Relaxed structures: AgZnGa

The outermost plane of Ag on both faces of a (11-20) film of AgZnGa was replaced by Li, Cu or Au. The film has 18 atoms in its cell. They relaxed, at the in-plane lattice that an earlier step gave it.

A (11-20) film of AgZnGa, about 9 Å thick, relaxed in PBEsol:
18
Lattice="6.4593 0 0 0 5.0598 0 0 0 20.307" pbc="T T F"
Ga 4.29 0.894 6.472
Ag 0.053 2.509 6.576
Zn 2.125 4.387 6.664
Ga 4.271 3.369 7.669
Ag 6.428 5.034 7.933
Zn 2.143 1.744 7.97
Ga 4.212 0.778 9.45
Ag 6.398 2.476 9.447
Zn 2.112 4.11 9.512
Zn 2.112 1.58 10.795
Ga 4.212 3.308 10.857
Ag 6.398 5.006 10.86
Zn 2.143 4.274 12.338
Ag 6.428 2.504 12.374
Ga 4.271 0.839 12.638
Zn 2.125 1.857 13.643
Ag 0.053 5.039 13.731
Ga 4.29 3.424 13.835

A (11-20) film of AgZnGa, about 9 Å thick, with Li for the outermost Ag, relaxed in PBEsol:
18
Lattice="6.4593 0 0 0 5.0598 0 0 0 20.3621" pbc="T T F"
Li 0.151 2.422 6.492
Ga 4.313 0.941 6.589
Zn 2.214 4.627 6.886
Ga 4.293 3.338 7.594
Ag 6.401 4.996 7.977
Zn 2.152 1.792 8.164
Ag 6.307 2.446 9.376
Ga 4.176 0.686 9.493
Zn 2.026 4.051 9.542
Zn 2.026 1.521 10.82
Ga 4.176 3.216 10.869
Ag 6.307 4.976 10.986
Zn 2.152 4.322 12.198
Ag 6.401 2.466 12.385
Ga 4.293 0.808 12.768
Zn 2.214 2.097 13.476
Ga 4.313 3.47 13.773
Li 0.151 4.952 13.87

A (11-20) film of AgZnGa, about 9 Å thick, with Cu for the outermost Ag, relaxed in PBEsol:
18
Lattice="6.4593 0 0 0 5.0598 0 0 0 20.3621" pbc="T T F"
Ga 4.363 0.945 6.491
Zn 2.205 4.53 6.757
Cu 6.38 2.373 6.895
Ga 4.292 3.386 7.605
Zn 2.11 1.859 7.918
Ag 6.458 4.955 7.937
Ga 4.187 0.742 9.416
Ag 6.377 2.447 9.511
Zn 2.119 4.06 9.577
Zn 2.119 1.53 10.785
Ga 4.187 3.272 10.946
Ag 6.377 4.977 10.851
Ag 6.458 2.426 12.426
Zn 2.11 4.389 12.444
Ga 4.292 0.856 12.757
Cu 6.38 4.903 13.467
Zn 2.205 2.001 13.605
Ga 4.363 3.475 13.871

A (11-20) film of AgZnGa, about 9 Å thick, with Au for the outermost Ag, relaxed in PBEsol:
18
Lattice="6.4593 0 0 0 5.0598 0 0 0 20.3621" pbc="T T F"
Ga 4.306 0.879 6.461
Au 0.006 2.511 6.64
Zn 2.062 4.237 6.625
Ga 4.266 3.393 7.707
Zn 2.138 1.684 7.885
Ag 6.431 5.047 7.983
Ga 4.229 0.853 9.477
Ag 6.445 2.509 9.508
Zn 2.149 4.186 9.505
Zn 2.149 1.656 10.857
Ga 4.229 3.383 10.885
Ag 6.445 5.039 10.854
Ag 6.431 2.517 12.38
Zn 2.138 4.214 12.477
Ga 4.266 0.863 12.655
Zn 2.062 1.707 13.737
Au 0.006 5.04 13.722
Ga 4.306 3.409 13.901
